Relaxed structures from a DFT study of interstitial F in TiO2 (P42/mnm)

They can include metastable forms and reference structures, such as a clean host or a free molecule. Learned potentials proposed many of the starting structures, and made any amorphous part.

A periodic cell (FO128Ti64, charge -1), relaxed in r2SCAN:
193
Lattice="-9.1927 -9.1927 0 9.1927 -9.1927 0 0 -9.1927 11.8124" pbc="T T T"
O 1.388 -16.979 0.007
O 3.195 -15.182 0.004
Ti -4.581 -13.793 -0.001
Ti -0.012 -13.836 0.017
O -3.194 -12.395 0.012
O 1.397 -12.398 0.007
O -1.399 -10.59 0.016
Ti 0.009 -9.198 0.002
Ti 4.571 -9.24 0.007
O -3.192 -7.801 0.02
O 1.409 -7.794 -0.001
O -1.391 -5.989 0.011
Ti -4.589 -4.603 0
O -3.192 -3.198 -0.001
O 1.402 -3.201 0.005
Ti 0.014 -0.016 0.002
O -0.943 -17.592 1.432
Ti -2.375 -16.172 1.475
Ti 2.263 -16.054 1.482
O -3.689 -14.694 1.487
O 0.898 -14.662 1.502
O -5.483 -12.884 1.481
O -0.914 -12.881 1.518
O 3.725 -12.885 1.468
Ti -6.88 -11.462 1.468
Ti -2.316 -11.465 1.484
Ti 2.291 -11.514 1.51
Ti 6.904 -11.488 1.478
O -8.273 -10.089 1.484
O -3.723 -10.094 1.486
O 0.904 -10.094 1.489
O 5.515 -10.081 1.478
O -5.511 -8.281 1.471
O -0.879 -8.273 1.473
O 3.709 -8.286 1.472
Ti -2.284 -6.893 1.476
Ti 2.303 -6.894 1.476
O -3.687 -5.497 1.476
O 0.903 -5.495 1.471
O -0.893 -3.695 1.476
O -1.226 -15.406 2.714
O 3.212 -15.187 2.949
Ti 4.609 -13.784 2.95
O 1.466 -12.429 2.919
O -1.443 -10.516 2.926
Ti -4.651 -9.124 2.925
O 3.188 -5.981 2.947
Ti 0.01 -4.587 2.934
Ti -0.019 -18.354 2.956
O -3.193 -16.959 2.984
O 1.382 -16.966 2.953
Ti -4.611 -13.78 2.954
Ti -0.097 -13.767 2.991
O -7.789 -12.393 2.955
O -3.178 -12.382 2.987
O 6.005 -12.391 2.952
O -5.997 -10.581 2.961
O 3.212 -10.586 2.959
O 7.801 -10.597 2.961
Ti 0.008 -9.183 2.953
Ti 4.634 -9.144 2.969
O -3.2 -7.793 2.955
O 1.406 -7.779 2.951
O -1.394 -5.989 2.96
O 0.889 -19.283 4.43
O -0.886 -17.459 4.435
O 3.684 -17.471 4.429
Ti 2.27 -16.014 4.435
Ti -2.12 -15.84 4.426
O -3.765 -14.744 4.432
O 5.502 -14.687 4.431
O 0.976 -14.624 4.437
O -1.437 -14.003 4.416
O -5.49 -12.879 4.432
O 3.718 -12.884 4.431
O 8.299 -12.889 4.431
F -0.377 -12.188 4.446
Ti -6.921 -11.476 4.43
Ti 2.321 -11.474 4.436
Ti 6.908 -11.493 4.433
Ti -2.396 -11.352 4.432
O -3.711 -10.072 4.432
O 5.505 -10.088 4.431
O 0.936 -10.039 4.43
O -0.89 -8.274 4.43
O 3.698 -8.285 4.432
Ti -2.296 -6.884 4.432
Ti 2.292 -6.881 4.433
O 0.904 -5.494 4.431
O -1.391 -19.791 5.905
O 3.194 -19.772 5.902
Ti -4.558 -18.352 5.895
Ti -0.014 -18.366 5.913
Ti 4.528 -18.318 5.934
O -3.193 -16.964 5.878
O 1.385 -16.969 5.911
O 5.991 -16.986 5.907
O -6.004 -15.175 5.917
O 3.212 -15.189 5.919
Ti -9.187 -13.782 5.902
Ti -4.598 -13.784 5.898
Ti -0.123 -13.77 5.855
Ti 4.604 -13.777 5.911
O -7.79 -12.392 5.907
O -3.17 -12.387 5.877
O 1.471 -12.432 5.944
O 6.005 -12.391 5.914
O 3.213 -10.585 5.903
O -1.45 -10.506 5.938
Ti 0.004 -9.17 5.905
O 1.405 -7.778 5.913
O -1.395 -5.99 5.905
O -1.244 -15.388 6.145
O -0.909 -12.878 7.349
O -0.894 -22.081 7.386
Ti -2.292 -20.681 7.392
Ti 2.317 -20.672 7.395
O -3.679 -19.275 7.385
O 0.92 -19.285 7.38
O -0.938 -17.585 7.428
O -5.484 -17.478 7.391
O 3.68 -17.476 7.394
Ti -2.378 -16.191 7.386
Ti -6.885 -16.079 7.389
Ti 6.898 -16.089 7.387
Ti 2.251 -16.042 7.383
O -8.29 -14.687 7.392
O -3.692 -14.698 7.377
O 0.895 -14.665 7.361
O 5.506 -14.689 7.386
O -5.482 -12.885 7.38
O 3.726 -12.885 7.395
Ti 2.275 -11.517 7.354
Ti -2.321 -11.444 7.38
O -3.727 -10.096 7.376
O 0.903 -10.094 7.372
O -0.879 -8.271 7.39
O 5.996 -16.995 8.844
Ti -0.024 -13.828 8.829
Ti 0.001 -22.986 8.858
O -3.19 -21.584 8.865
O 1.402 -21.588 8.858
O -1.384 -19.811 8.88
O 3.197 -19.788 8.865
Ti -4.633 -18.427 8.857
Ti 0.022 -18.405 8.863
Ti 4.603 -18.392 8.877
O -7.785 -16.987 8.866
O -3.204 -17.019 8.926
O 1.389 -16.979 8.859
O -5.99 -15.185 8.868
O -1.399 -15.198 8.883
O 3.194 -15.181 8.86
O 7.799 -15.183 8.854
Ti -4.573 -13.793 8.854
Ti 4.602 -13.795 8.859
O -3.194 -12.393 8.85
O 1.398 -12.399 8.857
O -1.399 -10.589 8.85
O 3.211 -10.598 8.874
Ti 0.014 -9.194 8.858
O 0.902 -23.88 10.35
O 3.703 -22.089 10.333
Ti -2.278 -20.705 10.342
O -3.697 -19.298 10.349
O 5.495 -19.297 10.326
O -5.5 -17.49 10.344
O -0.886 -17.495 10.348
O 3.691 -17.491 10.333
O 8.305 -17.496 10.326
Ti -6.881 -16.094 10.341
Ti -2.277 -16.091 10.332
Ti 2.313 -16.095 10.338
Ti 6.91 -16.097 10.343
O -3.688 -14.691 10.337
O 0.902 -14.687 10.326
O 5.502 -14.691 10.338
O -0.898 -12.894 10.324
O 3.704 -12.894 10.342
Ti -2.286 -11.509 10.337
Ti 2.29 -11.514 10.322
O 0.908 -10.106 10.32
O -0.895 -22.085 10.352
Ti 2.29 -20.72 10.357
O 0.908 -19.3 10.354
O -1.398 -24.39 11.79
O -5.995 -19.784 11.811
O 3.211 -19.79 11.802
Ti -4.568 -18.394 11.795
O 5.986 -17.017 11.751
O 3.202 -15.184 11.81
Ti 0.012 -13.79 11.791
O -1.382 -10.622 11.796

A periodic cell (FO52Ti26, charge -1), relaxed in r2SCAN:
79
Lattice="9.1927 0 -2.9531 0 4.5963 -8.8593 4.5963 9.1927 0" pbc="T T T"
O 8.291 5.44 -10.365
O 8.225 10.067 -10.376
Ti 6.915 6.778 -10.316
O 10.073 8.368 -10.299
Ti 11.388 11.539 -10.342
O 10.047 12.885 -10.335
F 6.795 13.496 -9.487
Ti 4.381 4.546 -8.876
Ti 9.139 4.528 -8.892
O 10.55 5.985 -8.885
O 7.767 7.767 -8.876
Ti 4.616 9.214 -8.865
Ti 9.123 9.221 -8.864
O 12.369 12.376 -8.867
Ti 4.807 13.741 -8.918
O 5.991 5.958 -8.841
O 1.216 6.211 -8.812
O 3.178 7.813 -8.845
O 5.974 10.619 -8.845
O 10.532 10.602 -8.836
O 8.139 11.986 -8.716
O 5.505 3.744 -7.365
O 3.612 5.454 -7.402
O 8.275 5.485 -7.398
Ti 2.202 6.949 -7.367
Ti 6.84 6.878 -7.402
O 5.486 8.297 -7.39
O 10.045 8.262 -7.425
O 3.669 10.083 -7.388
O 12.85 10.096 -7.414
Ti 11.396 11.518 -7.365
O 5.518 12.858 -7.373
O 8.215 9.935 -7.283
Ti 6.963 11.37 -7.32
O 12.23 7.849 -5.979
O 3.195 3.162 -5.89
O 7.788 3.185 -5.912
Ti 4.573 4.585 -5.901
Ti 9.182 4.636 -5.942
O 5.946 6.007 -5.897
O 10.568 5.986 -5.898
O 7.8 7.733 -5.876
O 3.177 7.779 -5.906
Ti 9.263 9.075 -5.901
Ti 4.485 9.195 -5.938
O 5.975 10.56 -5.865
O 10.586 10.566 -5.914
O 10.087 3.731 -4.455
Ti 2.259 2.247 -4.403
Ti 6.992 2.279 -4.42
O 0.881 3.676 -4.428
O 5.492 3.696 -4.443
O 3.685 5.492 -4.421
O 8.259 5.491 -4.431
Ti 2.261 6.803 -4.43
Ti 6.846 6.926 -4.436
Ti 11.599 6.936 -4.4
O 5.455 8.275 -4.432
O 10.083 8.273 -4.385
O 8.289 10.083 -4.43
O 12.921 10.084 -4.423
O 6.028 1.386 -2.985
O 3.166 3.217 -2.962
O 7.802 3.177 -2.951
Ti 4.689 4.577 -2.952
Ti 9.139 4.659 -2.965
O 10.579 6.003 -2.968
Ti 4.532 9.19 -3.012
Ti 9.179 9.277 -2.969
O 1.401 1.349 -2.907
O 6.024 5.966 -2.933
O 7.742 7.84 -2.915
O 12.368 7.806 -2.909
O 5.11 7.992 -1.64
O 3.842 1.056 -1.503
Ti 2.29 2.431 -1.478
O 5.481 3.68 -1.471
O 3.697 5.505 -1.489
Ti 6.869 7.012 -1.441

A periodic cell (FO52Ti26, charge +1), relaxed in r2SCAN:
79
Lattice="9.1927 0 -2.9531 0 4.5963 -8.8593 4.5963 9.1927 0" pbc="T T T"
O 8.272 5.491 -10.395
Ti 6.809 6.9 -10.405
F 10.098 8.283 -10.441
O 8.29 10.097 -10.419
Ti 11.505 11.434 -10.394
O 10.111 12.913 -10.393
O 10.529 10.694 -8.967
Ti 4.673 4.574 -8.905
Ti 9.132 4.645 -8.942
O 1.385 5.981 -8.91
O 6 5.991 -8.886
O 10.576 6.021 -8.932
O 3.183 7.791 -8.906
O 7.817 7.805 -8.937
Ti 4.604 9.209 -8.907
Ti 9.021 9.315 -8.924
O 5.995 10.589 -8.897
O 7.799 12.365 -8.907
O 12.396 12.398 -8.901
O 10.565 8.603 -7.891
O 5.528 8.304 -7.464
O 12.867 10.079 -7.469
Ti 11.512 11.492 -7.461
O 0.891 3.707 -7.428
O 5.5 3.685 -7.417
O 3.686 5.425 -7.448
O 8.302 5.498 -7.414
Ti 2.429 6.775 -7.436
Ti 6.951 6.937 -7.407
O 3.691 10.074 -7.412
O 8.299 10.073 -7.416
Ti 6.858 11.564 -7.436
O 9.733 7.789 -7.033
O 7.796 3.174 -5.971
Ti 9.267 4.553 -6.012
O 5.978 5.987 -5.974
O 3.341 7.68 -6.035
Ti 4.623 9.136 -5.976
O 6.006 10.569 -5.95
O 3.205 3.174 -5.946
Ti 4.628 4.538 -5.918
O 10.685 5.843 -5.897
O 7.666 7.845 -5.885
O 10.568 10.584 -5.941
Ti 9.172 9.296 -5.826
Ti 2.242 2.288 -4.483
Ti 6.903 2.323 -4.47
O 0.898 3.683 -4.517
O 5.493 3.698 -4.465
O 10.047 3.668 -4.457
O 3.69 5.483 -4.486
O 8.278 5.504 -4.518
Ti 2.286 6.877 -4.491
Ti 6.809 6.882 -4.493
Ti 11.471 6.923 -4.483
O 12.868 10.096 -4.474
O 5.453 8.279 -4.437
O 10.07 8.291 -4.435
O 8.267 10.09 -4.427
Ti 9.116 4.667 -3.134
O 1.36 1.401 -3
O 5.986 1.412 -3.006
O 3.171 3.196 -2.993
O 7.781 3.21 -2.989
Ti 4.517 4.616 -2.985
O 5.975 5.976 -2.978
O 10.582 5.979 -2.998
O 3.144 7.804 -3.01
O 7.776 7.783 -2.993
O 12.391 7.785 -3.015
Ti 4.546 9.231 -3.028
Ti 13.762 9.211 -3.021
Ti 9.147 9.142 -2.938
O 3.684 0.891 -1.498
Ti 2.299 2.288 -1.505
O 5.47 3.685 -1.517
O 3.715 5.509 -1.504
Ti 6.825 6.944 -1.531
O 5.468 8.295 -1.539

A periodic cell (FO52Ti26, charge +1), relaxed in HSE06:
79
Lattice="9.1927 0 -2.9531 0 4.5963 -8.8593 4.5963 9.1927 0" pbc="T T T"
Ti 9.224 4.639 -11.753
O 8.414 5.514 -10.261
Ti 6.815 6.822 -10.301
O 10.074 8.265 -10.319
O 8.292 10.043 -10.317
Ti 11.587 11.29 -10.345
F 9.942 12.614 -10.212
O 7.763 7.735 -8.869
Ti 9.094 9.152 -8.851
O 12.355 12.359 -8.874
Ti 9.163 4.529 -8.845
O 1.416 5.972 -8.848
O 5.978 5.958 -8.817
O 10.631 5.976 -8.824
O 3.199 7.757 -8.839
Ti 4.662 9.106 -8.822
O 10.611 10.518 -8.831
O 5.996 10.568 -8.831
O 7.746 12.365 -8.821
Ti 4.501 4.646 -8.727
O 5.464 3.67 -7.373
O 3.684 5.468 -7.358
O 8.318 5.466 -7.369
Ti 11.472 6.883 -7.396
O 5.503 8.27 -7.358
O 10.069 8.255 -7.362
O 3.704 10.031 -7.355
O 8.29 10.043 -7.37
O 12.91 10.057 -7.366
Ti 6.896 11.473 -7.355
Ti 11.411 11.463 -7.436
O 5.484 12.859 -7.364
Ti 6.949 6.839 -7.33
Ti 2.239 6.932 -7.347
O 7.803 3.206 -5.959
O 3.196 3.151 -5.875
Ti 9.298 4.63 -5.89
O 5.994 5.985 -5.89
O 10.604 5.985 -5.879
O 7.787 7.727 -5.886
O 3.19 7.765 -5.888
Ti 9.269 9.19 -5.906
O 5.981 10.576 -5.886
O 10.607 10.583 -5.908
Ti 4.601 4.53 -5.821
Ti 4.654 9.128 -5.831
Ti 7.038 2.428 -4.53
Ti 2.262 2.264 -4.402
O 0.909 3.678 -4.398
O 10.089 3.669 -4.417
O 5.535 3.75 -4.441
O 8.29 5.448 -4.406
O 3.701 5.463 -4.398
Ti 6.895 6.836 -4.427
Ti 11.519 6.942 -4.382
O 5.487 8.269 -4.396
O 10.068 8.281 -4.417
O 8.22 9.997 -4.447
O 12.885 10.084 -4.404
O 5.664 1.741 -3.152
Ti 9.043 9.169 -2.99
O 1.407 1.379 -2.92
O 7.8 3.127 -2.936
O 3.204 3.155 -2.94
Ti 4.556 4.646 -2.893
Ti 9.159 4.592 -2.93
O 5.994 5.984 -2.921
O 10.599 5.956 -2.945
O 12.377 7.743 -2.905
O 3.186 7.776 -2.917
O 7.776 7.756 -2.927
Ti 4.544 9.207 -2.924
O 6.278 0.652 -2.495
O 3.724 0.842 -1.454
Ti 2.312 2.315 -1.462
O 3.706 5.468 -1.456
O 5.501 3.7 -1.434
Ti 6.812 6.923 -1.434
O 5.475 8.28 -1.444

A periodic cell (FO52Ti26, charge -1), relaxed in HSE06:
79
Lattice="9.1927 0 -2.9531 0 4.5963 -8.8593 4.5963 9.1927 0" pbc="T T T"
O 8.302 5.454 -10.36
O 8.315 10.018 -10.352
Ti 6.819 6.873 -10.32
Ti 11.339 11.449 -10.286
O 10.075 12.873 -10.326
O 10.238 8.462 -10.129
Ti 9.232 4.61 -8.873
F 2.254 5.335 -8.87
O 5.998 6.004 -8.856
O 10.627 5.987 -8.927
O 3.292 7.75 -8.863
O 7.796 7.77 -8.868
O 6.034 10.567 -8.855
O 7.863 12.303 -8.853
O 12.386 12.36 -8.879
Ti 4.377 4.668 -8.844
Ti 4.544 9.173 -8.835
Ti 9.116 9.194 -8.824
O 10.566 10.653 -8.805
O 8.315 5.497 -7.451
O 5.492 3.718 -7.398
Ti 2.234 6.884 -7.423
Ti 6.844 6.918 -7.381
O 5.523 8.297 -7.367
O 10.099 8.308 -7.374
O 3.707 10.072 -7.382
O 12.909 10.088 -7.382
Ti 6.846 11.474 -7.374
Ti 11.562 11.522 -7.401
O 5.484 12.852 -7.41
O 3.845 5.562 -7.256
O 8.296 10.075 -7.328
Ti 9.15 4.635 -5.955
O 10.579 6.051 -5.97
O 3.202 3.186 -5.9
O 7.804 3.202 -5.903
Ti 4.702 4.535 -5.929
O 6.078 5.966 -5.881
O 3.205 7.789 -5.928
O 7.823 7.756 -5.899
Ti 4.6 9.23 -5.873
Ti 9.241 9.185 -5.919
O 6.011 10.595 -5.899
O 10.619 10.599 -5.897
O 10.244 3.86 -4.648
O 0.896 3.694 -4.466
Ti 11.39 6.768 -4.472
Ti 2.414 6.946 -4.453
Ti 6.911 2.231 -4.434
Ti 2.38 2.319 -4.419
O 5.505 3.677 -4.396
O 8.339 5.446 -4.423
O 3.727 5.489 -4.411
Ti 7.035 6.802 -4.439
O 5.505 8.297 -4.431
O 10.116 8.266 -4.442
O 8.313 10.071 -4.429
O 12.912 10.065 -4.427
O 6.061 1.367 -2.976
O 10.113 2.388 -2.956
O 3.195 3.188 -2.952
O 7.76 3.217 -2.955
Ti 9.362 4.22 -2.957
Ti 4.598 4.593 -2.969
O 10.609 5.943 -2.956
O 6.032 5.978 -2.951
O 3.206 7.76 -2.96
O 12.342 7.758 -2.957
Ti 13.593 9.022 -2.961
Ti 9.213 9.14 -2.953
O 1.432 1.386 -2.905
O 7.815 7.764 -2.936
Ti 4.698 9.095 -2.931
O 3.856 0.969 -1.599
O 5.505 3.686 -1.481
O 3.707 5.478 -1.474
Ti 6.975 6.74 -1.492
O 5.475 8.254 -1.47
Ti 2.23 2.284 -1.45

A periodic cell (FO52Ti26, net moment 1 μB), relaxed in HSE06:
79
Lattice="9.1927 0 -2.9531 0 4.5963 -8.8593 4.5963 9.1927 0" pbc="T T T"
Ti 9.195 4.609 -11.761
O 8.415 5.507 -10.269
Ti 6.82 6.846 -10.31
O 10.076 8.27 -10.32
O 8.288 10.045 -10.318
Ti 11.567 11.338 -10.32
F 9.96 12.61 -10.208
O 7.757 7.725 -8.872
Ti 9.187 4.552 -8.847
O 1.425 5.98 -8.846
O 5.977 5.952 -8.812
O 10.636 5.982 -8.828
O 3.201 7.761 -8.842
Ti 4.625 9.113 -8.815
Ti 9.125 9.177 -8.843
O 10.561 10.487 -8.768
O 5.995 10.574 -8.835
O 7.755 12.361 -8.82
O 12.388 12.404 -8.805
Ti 4.505 4.655 -8.718
Ti 11.459 11.46 -7.48
O 5.458 3.676 -7.366
O 3.685 5.473 -7.352
O 8.326 5.481 -7.363
O 10.059 8.244 -7.357
O 5.509 8.27 -7.359
O 3.722 10.026 -7.354
O 8.274 10.031 -7.36
O 12.91 10.067 -7.369
Ti 6.9 11.462 -7.354
O 5.485 12.859 -7.366
Ti 2.23 6.923 -7.335
Ti 6.951 6.854 -7.347
O 3.198 3.152 -5.878
O 7.797 3.211 -5.94
Ti 9.282 4.641 -5.894
O 5.99 5.984 -5.893
O 10.602 5.981 -5.895
O 7.782 7.725 -5.88
O 3.194 7.772 -5.889
Ti 4.637 9.141 -5.859
Ti 9.289 9.189 -5.902
O 5.982 10.584 -5.884
O 10.607 10.579 -5.889
Ti 4.62 4.516 -5.819
Ti 7.036 2.387 -4.544
O 8.216 9.998 -4.452
Ti 2.257 2.277 -4.392
O 0.918 3.684 -4.391
O 10.079 3.657 -4.422
O 5.537 3.75 -4.434
O 8.275 5.438 -4.411
O 3.699 5.466 -4.396
Ti 6.886 6.84 -4.44
Ti 2.305 6.885 -4.405
O 5.492 8.271 -4.404
O 10.063 8.283 -4.411
O 12.903 10.09 -4.42
Ti 11.495 6.906 -4.318
O 5.642 1.75 -3.149
O 10.556 5.928 -3.019
O 12.423 7.788 -2.979
Ti 9.027 9.182 -2.998
O 1.413 1.38 -2.927
O 7.789 3.108 -2.932
O 3.208 3.157 -2.938
Ti 4.559 4.633 -2.9
Ti 9.155 4.591 -2.928
O 5.991 5.985 -2.917
O 3.192 7.783 -2.941
O 7.784 7.752 -2.929
Ti 4.545 9.163 -2.933
O 6.272 0.666 -2.497
O 3.722 0.833 -1.451
Ti 2.279 2.304 -1.453
O 3.706 5.464 -1.458
O 5.496 8.29 -1.459
O 5.501 3.705 -1.43
Ti 6.82 6.91 -1.431

A periodic cell (FO52Ti26, charge +1), relaxed in DD-RSH-CAM:
79
Lattice="9.1927 0 -2.9531 0 4.5963 -8.8593 4.5963 9.1927 0" pbc="T T T"
O 8.409 5.502 -10.266
Ti 6.824 6.833 -10.298
O 10.078 8.268 -10.317
O 8.297 10.04 -10.316
Ti 11.593 11.292 -10.339
F 9.95 12.632 -10.207
O 7.762 7.732 -8.865
Ti 9.106 9.15 -8.852
O 12.358 12.356 -8.874
Ti 9.165 4.535 -8.847
Ti 0.034 4.633 -8.803
O 1.415 5.976 -8.845
O 5.979 5.963 -8.813
O 10.63 5.98 -8.823
O 3.195 7.752 -8.839
Ti 4.653 9.108 -8.828
O 10.612 10.527 -8.835
O 5.997 10.57 -8.833
O 7.749 12.363 -8.824
Ti 4.503 4.645 -8.729
O 5.462 3.674 -7.369
O 3.688 5.461 -7.357
O 8.317 5.461 -7.368
Ti 11.474 6.882 -7.39
O 5.498 8.275 -7.358
O 10.07 8.261 -7.364
O 3.709 10.026 -7.356
O 8.295 10.042 -7.374
O 12.913 10.052 -7.363
Ti 6.894 11.47 -7.357
Ti 11.418 11.466 -7.437
O 5.485 12.862 -7.365
Ti 6.941 6.84 -7.332
Ti 2.242 6.927 -7.344
O 7.795 3.199 -5.954
O 3.193 3.147 -5.876
Ti 9.288 4.631 -5.893
O 5.998 5.984 -5.887
O 10.603 5.985 -5.881
O 7.785 7.727 -5.885
O 3.19 7.761 -5.885
Ti 9.265 9.188 -5.913
O 5.985 10.579 -5.886
O 10.612 10.588 -5.912
Ti 4.598 4.533 -5.82
Ti 4.652 9.13 -5.831
Ti 7.032 2.416 -4.523
Ti 2.259 2.271 -4.402
O 0.906 3.681 -4.399
O 5.531 3.748 -4.442
O 10.084 3.675 -4.417
O 8.297 5.447 -4.402
O 3.702 5.462 -4.395
Ti 6.897 6.837 -4.428
Ti 11.512 6.936 -4.388
O 5.487 8.27 -4.396
O 10.066 8.287 -4.419
O 8.226 9.997 -4.449
O 12.886 10.078 -4.405
O 5.667 1.748 -3.155
Ti 9.04 9.174 -3
O 1.409 1.382 -2.92
O 7.798 3.123 -2.937
O 3.198 3.153 -2.937
Ti 4.561 4.639 -2.9
Ti 9.164 4.588 -2.926
O 5.997 5.985 -2.922
O 10.602 5.964 -2.941
O 12.37 7.738 -2.908
O 3.185 7.776 -2.918
O 7.78 7.755 -2.924
Ti 4.551 9.201 -2.926
O 6.258 0.667 -2.481
O 3.727 0.835 -1.454
Ti 2.303 2.314 -1.463
O 3.71 5.464 -1.459
O 5.495 3.698 -1.434
Ti 6.815 6.914 -1.435
O 5.475 8.281 -1.443

A periodic cell (FO52Ti26, charge -1), relaxed in DD-RSH-CAM:
79
Lattice="9.1927 0 -2.9531 0 4.5963 -8.8593 4.5963 9.1927 0" pbc="T T T"
O 8.306 5.449 -10.365
Ti 6.824 6.874 -10.322
O 8.313 10.022 -10.343
Ti 11.347 11.446 -10.288
O 10.075 12.867 -10.328
O 10.227 8.46 -10.127
Ti 9.228 4.608 -8.874
F 2.263 5.363 -8.869
O 6.002 6.012 -8.858
O 10.626 5.987 -8.926
O 3.293 7.751 -8.863
O 7.793 7.768 -8.868
O 6.036 10.575 -8.853
O 7.848 12.312 -8.852
O 12.382 12.357 -8.88
Ti 4.389 4.662 -8.845
Ti 4.555 9.174 -8.837
Ti 9.119 9.197 -8.824
O 10.571 10.648 -8.807
O 8.315 5.495 -7.452
O 5.489 3.715 -7.395
Ti 2.239 6.892 -7.418
Ti 6.851 6.917 -7.383
O 5.521 8.3 -7.368
O 10.093 8.309 -7.373
O 3.714 10.067 -7.382
O 12.911 10.086 -7.381
Ti 6.852 11.476 -7.368
Ti 11.555 11.519 -7.401
O 5.48 12.858 -7.413
O 3.848 5.551 -7.259
O 8.298 10.076 -7.329
Ti 9.15 4.633 -5.957
O 10.584 6.046 -5.97
O 3.2 3.183 -5.898
O 7.802 3.193 -5.903
Ti 4.697 4.543 -5.925
O 6.076 5.972 -5.884
O 3.204 7.787 -5.925
O 7.818 7.756 -5.899
Ti 4.602 9.224 -5.875
Ti 9.236 9.183 -5.916
O 6.012 10.597 -5.897
O 10.622 10.599 -5.896
O 10.23 3.857 -4.65
O 0.894 3.698 -4.469
Ti 11.396 6.772 -4.474
Ti 2.403 6.94 -4.454
Ti 6.909 2.236 -4.433
Ti 2.372 2.315 -4.418
O 5.507 3.681 -4.396
O 8.336 5.444 -4.431
O 3.73 5.486 -4.413
Ti 7.031 6.8 -4.437
O 5.5 8.305 -4.428
O 10.112 8.266 -4.444
O 8.316 10.067 -4.427
O 12.91 10.059 -4.422
O 6.058 1.373 -2.974
O 10.133 2.405 -2.956
O 3.196 3.185 -2.952
O 7.768 3.208 -2.954
Ti 9.364 4.22 -2.957
Ti 4.6 4.591 -2.967
O 10.618 5.941 -2.958
O 6.034 5.981 -2.951
O 12.336 7.746 -2.959
O 3.202 7.758 -2.962
Ti 13.588 9.008 -2.963
Ti 9.216 9.139 -2.951
O 1.433 1.389 -2.906
O 7.813 7.758 -2.937
Ti 4.687 9.106 -2.935
O 3.858 0.954 -1.595
Ti 2.235 2.29 -1.451
O 5.507 3.69 -1.482
O 3.711 5.474 -1.476
Ti 6.976 6.744 -1.492
O 5.467 8.263 -1.468

A periodic cell (FO52Ti26, net moment 1 μB), relaxed in DD-RSH-CAM:
79
Lattice="9.1927 0 -2.9531 0 4.5963 -8.8593 4.5963 9.1927 0" pbc="T T T"
Ti 9.189 4.591 -11.764
O 8.408 5.491 -10.273
Ti 6.829 6.855 -10.302
O 10.078 8.277 -10.32
O 8.3 10.044 -10.317
Ti 11.568 11.342 -10.321
F 9.965 12.628 -10.199
O 7.758 7.725 -8.867
Ti 9.175 4.546 -8.849
O 1.42 5.982 -8.845
O 5.976 5.957 -8.805
O 10.632 5.985 -8.831
O 3.199 7.755 -8.844
Ti 4.619 9.117 -8.819
Ti 9.146 9.184 -8.841
O 10.565 10.498 -8.753
O 6.002 10.574 -8.84
O 7.756 12.362 -8.821
O 12.389 12.397 -8.784
Ti 4.504 4.657 -8.715
Ti 11.459 11.46 -7.46
O 5.454 3.683 -7.362
O 3.684 5.47 -7.353
O 8.326 5.477 -7.361
O 10.06 8.247 -7.356
O 5.507 8.272 -7.361
O 3.736 10.012 -7.355
O 8.276 10.033 -7.363
O 12.915 10.057 -7.364
Ti 6.896 11.46 -7.355
O 5.483 12.858 -7.366
Ti 2.231 6.92 -7.339
Ti 6.943 6.856 -7.345
O 3.194 3.151 -5.878
O 7.792 3.204 -5.933
Ti 9.272 4.639 -5.895
O 5.993 5.982 -5.888
O 10.601 5.981 -5.898
O 7.782 7.724 -5.879
O 3.192 7.765 -5.885
Ti 4.633 9.144 -5.861
Ti 9.279 9.187 -5.909
O 5.986 10.585 -5.882
O 10.61 10.581 -5.889
Ti 4.614 4.524 -5.824
Ti 7.032 2.382 -4.533
O 8.221 10 -4.453
Ti 2.253 2.284 -4.393
O 0.915 3.688 -4.391
O 10.075 3.66 -4.424
O 5.527 3.752 -4.436
O 8.278 5.438 -4.41
O 3.703 5.46 -4.391
Ti 6.886 6.843 -4.439
Ti 2.303 6.879 -4.41
O 5.491 8.269 -4.403
O 10.059 8.294 -4.417
O 12.902 10.085 -4.422
Ti 11.493 6.904 -4.341
O 5.648 1.755 -3.156
O 10.559 5.94 -3.031
O 12.414 7.785 -2.999
Ti 9.028 9.187 -3.008
O 1.417 1.383 -2.925
O 7.788 3.107 -2.931
O 3.203 3.154 -2.935
Ti 4.566 4.623 -2.897
Ti 9.174 4.6 -2.932
O 5.996 5.985 -2.918
O 3.191 7.779 -2.943
O 7.788 7.757 -2.929
Ti 4.555 9.161 -2.939
O 6.252 0.679 -2.481
O 3.726 0.826 -1.453
Ti 2.274 2.304 -1.452
O 3.711 5.461 -1.461
O 5.499 8.289 -1.46
O 5.498 3.697 -1.43
Ti 6.827 6.904 -1.434
